Relaxed structures: Co2NiCuAl4

One point defect at a time was put into Co2NiCuAl4: Al vacancy; Ni-on-Cu antisite; H interstitial. The perfect cell has 32 atoms. Its lattice was held, and the atoms relaxed.

Co2NiCuAl4 (P4/mmm), spin-polarized, relaxed in PBEsol:
{"group": "P4/mmm", "cell": {"a": 5.751, "c": 2.846}, "sites": [["Al", "4k", 0.2546, 0.2546, 0.5], ["Co", "2f", 0, 0.5, 0], ["Cu", "1a", 0, 0, 0], ["Ni", "1c", 0.5, 0.5, 0]]}

A neutral Al vacancy in Co2NiCuAl4 (P4/mmm), 32-atom cell, spin-polarized, relaxed in PBEsol:
{"group": "Imm2", "cell": {"a": 8.133, "b": 11.386, "c": 8.133}, "sites": [["Al", "2a", 0, 0, 0.2562], ["Al", "2a", 0, 0, 0.7457], ["Al", "2b", 0, 0.5, 0.2525], ["Al", "4c", 0.2409, 0.5, 0.5073], ["Al", "4c", 0.2433, 0, 0.499], ["Al", "4d", 0, 0.2524, 0.745], ["Al", "4d", 0, 0.2527, 0.2529], ["Al", "8e", 0.2473, 0.2494, 0.5014], ["Co", "8e", 0.2469, 0.1275, 0.2513], ["Co", "8e", 0.2492, 0.1239, 0.7527], ["Cu", "4d", 0, 0.1234, 0.0004], ["Cu", "4d", 0, 0.3844, 0.9822], ["Ni", "4d", 0, 0.1266, 0.5006], ["Ni", "4d", 0, 0.3758, 0.5017]]}

A neutral Ni-on-Cu antisite in Co2NiCuAl4 (P4/mmm), 32-atom cell, spin-polarized, relaxed in PBEsol:
{"group": "I4/mmm", "cell": {"a": 8.133, "c": 11.386}, "sites": [["Al", "16n", 0, 0.252, 0.1238], ["Al", "16n", 0, 0.2549, 0.375], ["Co", "8f", 0.25, 0.25, 0.25], ["Co", "8h", 0.2495, 0.2495, 0], ["Cu", "2b", 0, 0, 0.5], ["Cu", "4e", 0, 0, 0.2498], ["Ni", "2a", 0, 0, 0], ["Ni", "4c", 0, 0.5, 0], ["Ni", "4d", 0, 0.5, 0.25]]}

A neutral H interstitial in Co2NiCuAl4 (P4/mmm), 32-atom cell, spin-polarized, relaxed in PBEsol:
{"group": "Fmm2", "cell": {"a": 11.386, "b": 11.502, "c": 11.502}, "sites": [["Al", "8c", 0, 0.1272, 0.7526], ["Al", "8c", 0, 0.1272, 0.9977], ["Al", "8c", 0, 0.1297, 0.5001], ["Al", "8c", 0, 0.1298, 0.2502], ["Al", "16e", 0.2482, 0.1279, 0.9984], ["Al", "16e", 0.2482, 0.1279, 0.7519], ["Co", "8d", 0.1222, 0, 0.8752], ["Co", "8d", 0.1361, 0, 0.3751], ["Co", "16e", 0.1253, 0.25, 0.6251], ["Cu", "8d", 0.1245, 0, 0.1266], ["Cu", "8d", 0.1245, 0, 0.6237], ["H", "4a", 0, 0, 0.3749], ["Ni", "16e", 0.1246, 0.2483, 0.3751]]}
